Crystal record: Na5TlFeO4 (Cc)

The starting structure is that of Na6NiO4 (Cc), with Ni replaced by Fe, and the Na on one of its sites replaced by Tl.

Method
VASP relaxed the atoms and the lattice in PBE+U, with PBE PAW potentials (O, Na_pv, Fe_pv, Tl_d), a 520 eV cutoff, Gaussian smearing of 0.05 eV, U = 5.3 eV on Fe d and 3×3×4 k-points along the computed cell's own vectors. r2SCAN was run once at that geometry, with no U, from the same starting spins. The spins are collinear and spin–orbit coupling is left out, so no moment has an orbital part. An atom's moment is the part within a sphere round it, so the atoms' moments needn't add up to the cell's. In a test, such moments on V to Ni lay typically 0.2 to 0.4 μB from measured ordered moments. In a test, a search of spin orders like the one below ended with antiparallel spins for three in four known antiferromagnets, and with parallel ones for seven in eight ferromagnets.

Computing times, on virtual CPUs of a shared Intel Xeon server
Method | k-points | Work | Runs | Total CPU time
PBE+U (VASP) | 3×3×4 | 1 cell of 22 atoms, relaxed | 9 | 7.7 h
r2SCAN (VASP) | 3×3×4 | 1 cell of 22 atoms, fixed geometry | 1 | 65 min
A total includes any relaxation, mostly from another method's geometry, and further runs for band edges, spin states, other properties or references, whose cells and meshes can differ.

The PBE+U formation energy is against the pure elements, each relaxed by the same method but with no U on Fe. It includes the fitted corrections of Wang et al. (2021) that the Materials Project uses: −0.687 eV for each O and −2.256 eV for each Fe. In a test on known compounds, such values lay typically 0.05 eV per atom from measured enthalpies, and over 0.18 in one case of ten. It doesn't show whether the crystal is stable against other compounds.

Structure
The crystal is monoclinic (Cc). Its 22-atom cell in fractional coordinates:
a, b, c = 8.078, 8.078, 6.062 Å; α, β, γ = 91.76°, 91.76°, 121.03°
O 0.1771 0.3698 0.3493
O 0.6195 0.7895 0.3732
O 0.3691 0.6335 0.9106
O 0.1767 0.7992 0.319
O 0.7992 0.1767 0.819
O 0.3698 0.1771 0.8493
O 0.6335 0.3691 0.4106
O 0.7895 0.6195 0.8732
Na 0.1406 0.2858 0.9723
Na 0.4784 0.5263 0.6156
Na 0.7086 0.8522 0.98
Na 0.4855 0.9232 0.6625
Na 0.8604 0.116 0.4576
Na 0.116 0.8604 0.9576
Na 0.9232 0.4855 0.1625
Na 0.2858 0.1406 0.4723
Na 0.5263 0.4784 0.1156
Na 0.8522 0.7086 0.48
Fe 0.3532 0.6964 0.2442
Fe 0.6964 0.3532 0.7442
Tl 0.1033 0.5364 0.6394
Tl 0.5364 0.1033 0.1394

Spin moments in μB, in the same order of atoms:
PBE+U: 0.02 0.05 0.02 0.04 −0.04 −0.02 −0.02 −0.05 0.00 0.00 0.00 0.00 0.00 0.00 0.00 0.00 0.00 0.00 3.65 −3.65 0.00 0.00
r2SCAN: 0.04 0.11 0.04 0.09 −0.09 −0.04 −0.04 −0.11 0.00 0.00 0.00 0.00 0.00 0.00 0.00 0.00 0.00 0.00 3.49 −3.49 −0.01 0.01

Results
Property | Method and value
Net spin moment of the 22-atom cell | PBE+U gives 0.00 μB, r2SCAN gives 0.00 μB
Formation energy | PBE+U gives −1.323 eV/atom
Volume | PBE+U gives 15.38 Å³ per atom

In PBE+U the state given has antiparallel spins that cancel, and a gap at the computed k-points. Its spins started with sizes of 5 μB on Fe. The crystal was first relaxed from a start with parallel spins, and one other pattern of signs was then tried at that geometry. That lay 2 meV per atom of Fe below the first state, so it was relaxed in its turn and is the one given. The first had parallel spins, with a net moment of 8.00 μB for this cell. So small a difference leaves the true order open. The relaxation kept the symmetry of the atoms and their starting spins. Any distortions of under 0.02 Å were then averaged out.